Relaxed structures: GeSb2S4

One point defect at a time was put into GeSb2S4: S vacancy (site 1 of 4); Ge-on-S antisite (site 2 of 4); H interstitial. The perfect cell has 28 atoms. Its lattice was held, and the atoms relaxed.

A neutral Ge-on-S antisite (site 2 of 4) in GeSb2S4 (R3m), 28-atom cell, relaxed in rev-vdW-DF2 (VASP):
{"group": "R3m", "cell": {"a": 7.729, "c": 37.728}, "sites": [["Ge", "3a", 0, 0, 0.1455], ["Ge", "3a", 0, 0, 0.5632], ["Ge", "9b", 0.0029, 0.5014, 0.5688], ["S", "3a", 0, 0, 0.2914], ["S", "3a", 0, 0, 0.7097], ["S", "3a", 0, 0, 0.8706], ["S", "9b", 0.0031, 0.5016, 0.8681], ["S", "9b", 0.1684, 0.3369, 0.4671], ["S", "9b", 0.169, 0.338, 0.6215], ["S", "9b", 0.171, 0.342, 0.0432], ["Sb", "3a", 0, 0, 0.4212], ["Sb", "3a", 0, 0, 0.9914], ["Sb", "9b", 0.1669, 0.3337, 0.3325], ["Sb", "9b", 0.1689, 0.3379, 0.7677]]}

A neutral H interstitial in GeSb2S4 (R3m), 28-atom cell, relaxed in rev-vdW-DF2 (VASP):
29
Lattice="7.7286 0 0 3.8643 -6.6932 0 0 -4.4621 -12.576" pbc="T T T"
Sb 5.756 -7.862 -12.561
Sb 7.719 -4.534 -12.551
S 5.763 -10.115 -10.793
S 9.661 -10.117 -10.806
S 3.858 -6.766 -10.848
S 7.711 -6.742 -10.793
Sb 3.859 -9.008 -8.954
Sb 5.8 -5.646 -8.954
Sb 7.758 -9.018 -8.942
Sb 1.93 -5.653 -8.908
S 5.82 -7.9 -7.533
S 9.639 -7.883 -7.474
S 3.851 -4.521 -7.474
S 7.702 -4.524 -7.49
H 4.536 -7.158 -5.946
S 3.898 -6.79 -4.779
S 7.644 -6.684 -4.797
S 1.815 -3.394 -4.797
S 5.769 -3.408 -4.805
Ge 5.824 -5.576 -3.574
Ge 9.39 -5.498 -3.562
Ge 7.674 -2.372 -3.574
Ge 3.827 -2.286 -3.6
S 7.781 -4.569 -1.663
S 3.856 -4.507 -1.513
S 1.921 -1.186 -1.524
S 5.765 -1.201 -1.513
Sb 9.652 -3.412 -0.042
Sb 3.85 -0.075 -0.042
